Relaxed structures: ZrNb2N

In ZrNb2N, every Nb atom was replaced by V, Ru or Hf. Each began in the structure of ZrNb2N, and the atoms and the lattice relaxed within its symmetry.

ZrNb2N (P4/nmm), relaxed in PBEsol (our DFT code):
{"group": "P4/nmm", "origin": 2, "cell": {"a": 3.277, "c": 11.171}, "sites": [["N", "2c", 0.25, 0.25, 0.0985], ["Nb", "2c", 0.25, 0.25, 0.2873], ["Nb", "2c", 0.25, 0.25, 0.5736], ["Zr", "2c", 0.25, 0.25, 0.9015]]}

ZrNb2N (P4/nmm), relaxed in vdW-DF2 (VASP):
{"group": "P4/nmm", "origin": 2, "cell": {"a": 3.386, "c": 11.429}, "sites": [["N", "2c", 0.25, 0.25, 0.0972], ["Nb", "2c", 0.25, 0.25, 0.288], ["Nb", "2c", 0.25, 0.25, 0.5748], ["Zr", "2c", 0.25, 0.25, 0.8995]]}

ZrNb2N (P4/nmm), relaxed in HSE12s (our DFT code):
{"group": "P4/nmm", "origin": 2, "cell": {"a": 3.307, "c": 11.112}, "sites": [["N", "2c", 0.25, 0.25, 0.0994], ["Nb", "2c", 0.25, 0.25, 0.2878], ["Nb", "2c", 0.25, 0.25, 0.5745], ["Zr", "2c", 0.25, 0.25, 0.9017]]}

ZrV2N (P4/nmm), relaxed in PBEsol (our DFT code):
{"group": "P4/nmm", "origin": 2, "cell": {"a": 3.176, "c": 10.103}, "sites": [["N", "2c", 0.25, 0.25, 0.1116], ["V", "2c", 0.25, 0.25, 0.3076], ["V", "2c", 0.25, 0.25, 0.5743], ["Zr", "2c", 0.25, 0.25, 0.8881]]}

ZrV2N (P4/nmm), relaxed in vdW-DF2 (VASP):
{"group": "P4/nmm", "origin": 2, "cell": {"a": 3.269, "c": 10.35}, "sites": [["N", "2c", 0.25, 0.25, 0.11], ["V", "2c", 0.25, 0.25, 0.3097], ["V", "2c", 0.25, 0.25, 0.5752], ["Zr", "2c", 0.25, 0.25, 0.8847]]}

ZrV2N (P4/nmm), relaxed in HSE06 (our DFT code):
{"group": "P4/nmm", "origin": 2, "cell": {"a": 3.196, "c": 10.044}, "sites": [["N", "2c", 0.25, 0.25, 0.1115], ["V", "2c", 0.25, 0.25, 0.3086], ["V", "2c", 0.25, 0.25, 0.5745], ["Zr", "2c", 0.25, 0.25, 0.8855]]}

ZrV2N (P4/nmm), relaxed in HSE12s (our DFT code):
{"group": "P4/nmm", "origin": 2, "cell": {"a": 3.204, "c": 9.949}, "sites": [["N", "2c", 0.25, 0.25, 0.1108], ["V", "2c", 0.25, 0.25, 0.3094], ["V", "2c", 0.25, 0.25, 0.5745], ["Zr", "2c", 0.25, 0.25, 0.8834]]}

ZrRu2N (P4/nmm), spin-polarized, unstable to distortion according to a learned potential, relaxed in vdW-DF2 (VASP):
{"group": "P4/nmm", "origin": 2, "cell": {"a": 3.252, "c": 10.842}, "sites": [["N", "2c", 0.25, 0.25, 0.0935], ["Ru", "2c", 0.25, 0.25, 0.2999], ["Ru", "2c", 0.25, 0.25, 0.555], ["Zr", "2c", 0.25, 0.25, 0.8797]]}

ZrRu2N (P4/nmm), spin-polarized, unstable to distortion according to a learned potential, relaxed in r2SCAN (our DFT code) (doubtful):
{"group": "P4/nmm", "origin": 2, "cell": {"a": 3.184, "c": 10.428}, "sites": [["N", "2c", 0.25, 0.25, 0.0958], ["Ru", "2c", 0.25, 0.25, 0.3028], ["Ru", "2c", 0.25, 0.25, 0.5586], ["Zr", "2c", 0.25, 0.25, 0.8784]]}

ZrRu2N (P4/nmm), spin-polarized, unstable to distortion according to a learned potential, relaxed in HSE06 (our DFT code) (doubtful):
{"group": "P4/nmm", "origin": 2, "cell": {"a": 3.17, "c": 10.363}, "sites": [["N", "2c", 0.25, 0.25, 0.0954], ["Ru", "2c", 0.25, 0.25, 0.3028], ["Ru", "2c", 0.25, 0.25, 0.5574], ["Zr", "2c", 0.25, 0.25, 0.8785]]}

ZrRu2N (P4/nmm), spin-polarized, unstable to distortion according to a learned potential, relaxed in HSE12s (our DFT code) (doubtful):
{"group": "P4/nmm", "origin": 2, "cell": {"a": 3.155, "c": 10.603}, "sites": [["N", "2c", 0.25, 0.25, 0.0953], ["Ru", "2c", 0.25, 0.25, 0.2938], ["Ru", "2c", 0.25, 0.25, 0.5723], ["Zr", "2c", 0.25, 0.25, 0.8819]]}

ZrHf2N (P4/nmm), relaxed in vdW-DF2 (VASP):
{"group": "P4/nmm", "origin": 2, "cell": {"a": 3.316, "c": 13.369}, "sites": [["Hf", "2c", 0.25, 0.25, 0.2599], ["Hf", "2c", 0.25, 0.25, 0.5839], ["N", "2c", 0.25, 0.25, 0.0911], ["Zr", "2c", 0.25, 0.25, 0.9177]]}

ZrHf2N (P4/nmm), relaxed in r2SCAN (our DFT code):
{"group": "P4/nmm", "origin": 2, "cell": {"a": 3.256, "c": 13.143}, "sites": [["Hf", "2c", 0.25, 0.25, 0.2582], ["Hf", "2c", 0.25, 0.25, 0.5848], ["N", "2c", 0.25, 0.25, 0.0906], ["Zr", "2c", 0.25, 0.25, 0.9186]]}

ZrHf2N (P4/nmm), relaxed in HSE06 (our DFT code):
{"group": "P4/nmm", "origin": 2, "cell": {"a": 3.245, "c": 13.27}, "sites": [["Hf", "2c", 0.25, 0.25, 0.2559], ["Hf", "2c", 0.25, 0.25, 0.5875], ["N", "2c", 0.25, 0.25, 0.0897], ["Zr", "2c", 0.25, 0.25, 0.9206]]}

ZrHf2N (P4/nmm), relaxed in HSE12s (our DFT code):
{"group": "P4/nmm", "origin": 2, "cell": {"a": 3.246, "c": 13.282}, "sites": [["Hf", "2c", 0.25, 0.25, 0.2551], ["Hf", "2c", 0.25, 0.25, 0.5877], ["N", "2c", 0.25, 0.25, 0.0891], ["Zr", "2c", 0.25, 0.25, 0.9208]]}

ZrRu2N (P4/nmm), held on the lattice of ZrNb2N, spin-polarized, relaxed in PBEsol (our DFT code):
{"group": "P4/nmm", "origin": 2, "cell": {"a": 3.277, "c": 11.171}, "sites": [["N", "2c", 0.25, 0.25, 0.0987], ["Ru", "2c", 0.25, 0.25, 0.3033], ["Ru", "2c", 0.25, 0.25, 0.5497], ["Zr", "2c", 0.25, 0.25, 0.8807]]}

ZrRu2N (P4/nmm), held on the lattice of ZrNb2N, spin-polarized, relaxed in vdW-DF2 (VASP):
{"group": "P4/nmm", "origin": 2, "cell": {"a": 3.386, "c": 11.429}, "sites": [["N", "2c", 0.25, 0.25, 0.094], ["Ru", "2c", 0.25, 0.25, 0.3017], ["Ru", "2c", 0.25, 0.25, 0.5503], ["Zr", "2c", 0.25, 0.25, 0.8819]]}

ZrRu2N (P4/nmm), held on the lattice of ZrNb2N, spin-polarized, relaxed in r2SCAN (our DFT code) (doubtful):
{"group": "P4/nmm", "origin": 2, "cell": {"a": 3.313, "c": 11.206}, "sites": [["N", "2c", 0.25, 0.25, 0.0998], ["Ru", "2c", 0.25, 0.25, 0.3078], ["Ru", "2c", 0.25, 0.25, 0.5521], ["Zr", "2c", 0.25, 0.25, 0.8769]]}

ZrRu2N (P4/nmm), held on the lattice of ZrNb2N, spin-polarized, relaxed in HSE06 (our DFT code) (doubtful):
{"group": "P4/nmm", "origin": 2, "cell": {"a": 3.309, "c": 11.129}, "sites": [["N", "2c", 0.25, 0.25, 0.0966], ["Ru", "2c", 0.25, 0.25, 0.301], ["Ru", "2c", 0.25, 0.25, 0.5504], ["Zr", "2c", 0.25, 0.25, 0.8788]]}

ZrRu2N (P4/nmm), held on the lattice of ZrNb2N, spin-polarized, relaxed in HSE12s (our DFT code) (doubtful):
{"group": "P4/nmm", "origin": 2, "cell": {"a": 3.307, "c": 11.113}, "sites": [["N", "2c", 0.25, 0.25, 0.1033], ["Ru", "2c", 0.25, 0.25, 0.3109], ["Ru", "2c", 0.25, 0.25, 0.5527], ["Zr", "2c", 0.25, 0.25, 0.8749]]}
